Relaxed structures: Ca2Cd2AlAs

Biaxial strain was applied to Ca2Cd2AlAs in the (0001) plane. Positive strain is tensile. Indices refer to the conventional cell of the ordered crystal (P-6). The atoms and the rest of the lattice relaxed, so that the only stress is the imposed one.

Ca2Cd2AlAs (P-6), -1% biaxial strain in the (0001) plane, relaxed in PBEsol (VASP):
{"group": "P-6", "cell": {"a": 7.361, "c": 8.756}, "sites": [["Al", "1a", 0, 0, 0], ["Al", "2h", "1/3", "2/3", 0.2575], ["As", "1b", 0, 0, 0.5], ["As", "2i", "2/3", "1/3", 0.2537], ["Ca", "3j", 0.4296, 0.42, 0], ["Ca", "3k", 0.4115, 0.4005, 0.5], ["Cd", "6l", 0.0216, 0.261, 0.2391]]}

Ca2Cd2AlAs (P-6), -0.5% biaxial strain in the (0001) plane, relaxed in PBEsol (VASP):
{"group": "P-6", "cell": {"a": 7.399, "c": 8.715}, "sites": [["Al", "1a", 0, 0, 0], ["Al", "2h", "1/3", "2/3", 0.258], ["As", "1b", 0, 0, 0.5], ["As", "2i", "2/3", "1/3", 0.2536], ["Ca", "3j", 0.4289, 0.4187, 0], ["Ca", "3k", 0.4108, 0.3989, 0.5], ["Cd", "6l", 0.0222, 0.2617, 0.2391]]}

Ca2Cd2AlAs (P-6), +0.5% biaxial strain in the (0001) plane, relaxed in PBEsol (VASP):
{"group": "P-6", "cell": {"a": 7.473, "c": 8.633}, "sites": [["Al", "1a", 0, 0, 0], ["Al", "2h", "1/3", "2/3", 0.2594], ["As", "1b", 0, 0, 0.5], ["As", "2i", "2/3", "1/3", 0.2533], ["Ca", "3j", 0.4275, 0.416, 0], ["Ca", "3k", 0.4094, 0.3953, 0.5], ["Cd", "6l", 0.0233, 0.2631, 0.239]]}

Ca2Cd2AlAs (P-6), +1% biaxial strain in the (0001) plane, relaxed in PBEsol (VASP):
{"group": "P-6", "cell": {"a": 7.51, "c": 8.588}, "sites": [["Al", "1a", 0, 0, 0], ["Al", "2h", "1/3", "2/3", 0.2602], ["As", "1b", 0, 0, 0.5], ["As", "2i", "2/3", "1/3", 0.2531], ["Ca", "3j", 0.4268, 0.4145, 0], ["Ca", "3k", 0.4088, 0.3934, 0.5], ["Cd", "6l", 0.0239, 0.2637, 0.239]]}

Ca2Cd2AlAs (P-6), +1% biaxial strain in the (0001) plane, other dimensions held, relaxed in PBEsol (VASP):
{"group": "P-6", "cell": {"a": 7.51, "c": 8.673}, "sites": [["Al", "1a", 0, 0, 0], ["Al", "2h", "1/3", "2/3", 0.2593], ["As", "1b", 0, 0, 0.5], ["As", "2i", "2/3", "1/3", 0.2533], ["Ca", "3j", 0.4275, 0.4157, 0], ["Ca", "3k", 0.4091, 0.3948, 0.5], ["Cd", "6l", 0.0239, 0.2633, 0.2388]]}
